Computed properties of TaMoW2B2 (Cmmm)

This crystal was derived from W2B (I4/mcm) by making a 1 + 1 superlattice of W and Mo (001) planes, then replacing Mo by Ta, then replacing 50% of the Ta by Mo in an ordered pattern.

Structure relaxed by r2SCAN in our DFT code. Also run on that structure: the hybrid HSE06 (our DFT code) and the hybrid HSE12s+SOC (our DFT code). Relaxed separately: the machine-learned potential PET-OMat-S.

Computing times, on virtual CPUs of a shared AMD EPYC server
Method | k-points | One run
r2SCAN (our DFT code) | 6×5×5 | 61 s on 1 CPU
r2SCAN (GPAW) | 6×5×5 | not given
r2SCAN+SOC (our DFT code) | 6×5×5 | 74 s on 2 CPUs
HSE06 (our DFT code) | 6×5×5 | 79 s on 4 CPUs
HSE12s+SOC (our DFT code) | 6×5×5 | 3.7 min on 16 CPUs
PET-OMat-S | n/a | under 1 s on 1 CPU
PBEsol+DMFT (w2dynamics) | 8×6×6 | not given
One run is the wall time to compute the 12-atom cell from scratch, at fixed geometry with those k-points, plus any analysis of its bands, orbitals and charges, which differs between methods. DMFT's k-points and times are for primitive cells, which can have fewer atoms, and one run covers its bands and all the iterations of its loop.

HSE06 tends to make a metal's bands too wide and its moments too large, so a GGA is often nearer to measurement. HSE12s+SOC tends to make a metal's bands too wide and its moments too large, so a GGA is often nearer to measurement. HSE12s is a refit of the screened hybrid HSE06, with more exact exchange of half the range. The density of states is a broadened average over interpolated bands, and can be 20% or more from the value at the Fermi level itself.

Formation energy (eV/atom): r2SCAN gives −0.399, PET-OMat-S gives −0.364
Volume per atom (Å³): r2SCAN gives 12.57, PET-OMat-S gives 12.74
Bulk modulus (GPa): PET-OMat-S gives 282
Density of states within 0.4 eV of E_F (states/eV per atom): r2SCAN gives 0.40, HSE06 gives 0.32, HSE12s+SOC gives 0.32

It has no band gap in r2SCAN, and the states at the Fermi level are mainly W d and Mo d. It has none in HSE06 or HSE12s+SOC either. Dynamical mean-field theory (PBEsol+DMFT in w2dynamics; U = 3.2 eV and J = 0.53 eV on Mo d) describes the paramagnet at 600 K. Such results depend on U and J. The paramagnet is a Fermi liquid. It has a mass enhancement of 1.0 and no large unscreened d moment.

At 0 K, PET-OMat-S finds no imaginary vibration in a supercell of 24 atoms. Its r2SCAN energy of mixing from TaWB and MoWB in the P4/mbm structure is −10 meV/atom.

The crystal is orthorhombic (Cmmm). Its primitive cell in extended XYZ format, in Å:
12
Lattice="0 0 4.8095 5.6008 0.008 0 0.008 5.6008 0" pbc="T T T"
B 0 0 1.342
B 2.804 2.804 3.467
B 2.804 2.804 1.342
B 0 0 3.467
Ta 4.62 1.823 0
Ta 0.989 3.785 0
W 1.87 4.667 2.405
W 3.739 0.942 2.405
W 0.951 1.854 2.405
W 4.658 3.755 2.405
Mo 3.778 4.635 0
Mo 1.83 0.974 0